Relaxed structures: V5Mo

In V5Mo, every V atom was replaced by Ti or Nb. Each began in the structure of V5Mo, and the atoms and the lattice relaxed within its symmetry.

V5Mo (Cmmm), relaxed in LDA (VASP):
{"group": "Cmmm", "cell": {"a": 4.202, "b": 12.505, "c": 2.959}, "sites": [["Mo", "2c", 0, 0.5, 0.5], ["V", "2a", 0, 0, 0], ["V", "4i", 0, 0.3311, 0], ["V", "4j", 0, 0.1712, 0.5]]}

V5Mo (Cmmm), relaxed in r2SCAN+rVV10 (our DFT code):
{"group": "Cmmm", "cell": {"a": 4.236, "b": 12.773, "c": 3.0}, "sites": [["Mo", "2c", 0, 0.5, 0.5], ["V", "2a", 0, 0, 0], ["V", "4i", 0, 0.3325, 0], ["V", "4j", 0, 0.1721, 0.5]]}

V5Mo (Cmmm), relaxed in OFR2 (VASP):
{"group": "Cmmm", "cell": {"a": 4.235, "b": 12.746, "c": 2.996}, "sites": [["Mo", "2c", 0, 0.5, 0.5], ["V", "2a", 0, 0, 0], ["V", "4i", 0, 0.3323, 0], ["V", "4j", 0, 0.1717, 0.5]]}

Ti5Mo (Cmmm), relaxed in r2SCAN+rVV10 (our DFT code):
{"group": "Cmmm", "cell": {"a": 4.561, "b": 14.02, "c": 3.146}, "sites": [["Mo", "2c", 0, 0.5, 0.5], ["Ti", "2a", 0, 0, 0], ["Ti", "4i", 0, 0.3556, 0], ["Ti", "4j", 0, 0.1796, 0.5]]}

Ti5Mo (Cmmm), relaxed in OFR2 (VASP):
{"group": "Cmmm", "cell": {"a": 4.559, "b": 13.981, "c": 3.134}, "sites": [["Mo", "2c", 0, 0.5, 0.5], ["Ti", "2a", 0, 0, 0], ["Ti", "4i", 0, 0.3551, 0], ["Ti", "4j", 0, 0.1795, 0.5]]}

Nb5Mo (Cmmm), relaxed in LDA (VASP):
{"group": "Cmmm", "cell": {"a": 4.541, "b": 13.731, "c": 3.221}, "sites": [["Mo", "2c", 0, 0.5, 0.5], ["Nb", "2a", 0, 0, 0], ["Nb", "4i", 0, 0.3375, 0], ["Nb", "4j", 0, 0.167, 0.5]]}

Ti5Mo (Cmmm), held on the lattice of V5Mo, relaxed in r2SCAN (our DFT code):
{"group": "Cmmm", "cell": {"a": 4.247, "b": 12.805, "c": 3.007}, "sites": [["Mo", "2c", 0, 0.5, 0.5], ["Ti", "2a", 0, 0, 0], ["Ti", "4i", 0, 0.3461, 0], ["Ti", "4j", 0, 0.1753, 0.5]]}

Ti5Mo (Cmmm), held on the lattice of V5Mo, relaxed in PBEsol (our DFT code):
{"group": "Cmmm", "cell": {"a": 4.226, "b": 12.672, "c": 2.984}, "sites": [["Mo", "2c", 0, 0.5, 0.5], ["Ti", "2a", 0, 0, 0], ["Ti", "4i", 0, 0.3429, 0], ["Ti", "4j", 0, 0.1737, 0.5]]}

Ti5Mo (Cmmm), held on the lattice of V5Mo, relaxed in r2SCAN+rVV10 (our DFT code):
{"group": "Cmmm", "cell": {"a": 4.236, "b": 12.774, "c": 2.999}, "sites": [["Mo", "2c", 0, 0.5, 0.5], ["Ti", "2a", 0, 0, 0], ["Ti", "4i", 0, 0.3456, 0], ["Ti", "4j", 0, 0.1752, 0.5]]}

Ti5Mo (Cmmm), held on the lattice of V5Mo, relaxed in OFR2 (VASP):
{"group": "Cmmm", "cell": {"a": 4.235, "b": 12.746, "c": 2.996}, "sites": [["Mo", "2c", 0, 0.5, 0.5], ["Ti", "2a", 0, 0, 0], ["Ti", "4i", 0, 0.3449, 0], ["Ti", "4j", 0, 0.1749, 0.5]]}

Ti5Mo (Cmmm), held on the lattice of V5Mo, relaxed in HSE06 (our DFT code):
{"group": "Cmmm", "cell": {"a": 4.221, "b": 12.733, "c": 2.996}, "sites": [["Mo", "2c", 0, 0.5, 0.5], ["Ti", "2a", 0, 0, 0], ["Ti", "4i", 0, 0.3499, 0], ["Ti", "4j", 0, 0.1777, 0.5]]}
